Pb6SiC5 (Cm)

This crystal was modelled from Ge6SiC5 (Cm; itself made from C by substitution) by replacing Ge by Pb.

How was it computed?
r2SCAN: meta-GGA DFT (our DFT code), gave the structure
PBEsol: plane-wave DFT (our DFT code), relaxed for itself

Computing times, on virtual CPUs of a shared Intel Xeon (Granite Rapids) server
Method | k-points | One run
r2SCAN (our DFT code) | 10×10×10 | 2.9 min on 12 CPUs
r2SCAN (VASP) | 10×10×10 | not given
PBEsol (our DFT code) | 10×10×10 | 3.7 min on 6 CPUs
One run is the wall time to compute the 12-atom cell from scratch, at fixed geometry with those k-points, plus any analysis of its bands, orbitals and charges, which differs between methods.

An atom moved by 1.2 Å as the cell relaxed, so its bonds may not be those that it was built with. The cell's proportions changed by 28% as it relaxed. A machine-learned potential finds that this structure, once disturbed, distorts and gains at least 232 meV per atom. The formation energy's elemental references include diamond-cubic C. The density of states is a broadened average over interpolated bands, and can be 20% or more from the value at the Fermi level itself.

Where are the atoms?
The crystal is monoclinic (Cm). Its primitive cell in POSCAR format:
Pb6SiC5
1.0
0 -3.2185 0
-7.9505 1.6092 -0.4464
-2.8682 1.6092 -10.4152
C Si Pb
5 1 6
Direct
0.2535 0.864 0.643
0.257 0.9817 0.5322
0.8276 0.3724 0.2828
0.1541 0.3784 0.9299
0.6573 0.4558 0.8587
0.0396 0.1369 0.9424
0.7904 0.7692 0.8116
0.9814 0.5473 0.4155
0.7193 0.0734 0.3652
0.5146 0.8799 0.1492
0.3031 0.4805 0.1256
0.5022 0.3106 0.6939

What does the calculation predict?
Property | Method and value
Formation energy (eV/atom) | r2SCAN gives 1.085, PBEsol gives 1.142
Volume per atom (Å³) | r2SCAN gives 21.87, PBEsol gives 20.72
Density of states within 0.4 eV of E_F (states/eV per atom) | r2SCAN gives 0.31, PBEsol gives 0.34

It has no band gap in r2SCAN, and the states at the Fermi level are mainly Pb p and C p. The machine-learned potential PET-OMAD-S has no result, as it relaxes the crystal to another structure.

What is known of its stability?
In r2SCAN it is unstable against its elements.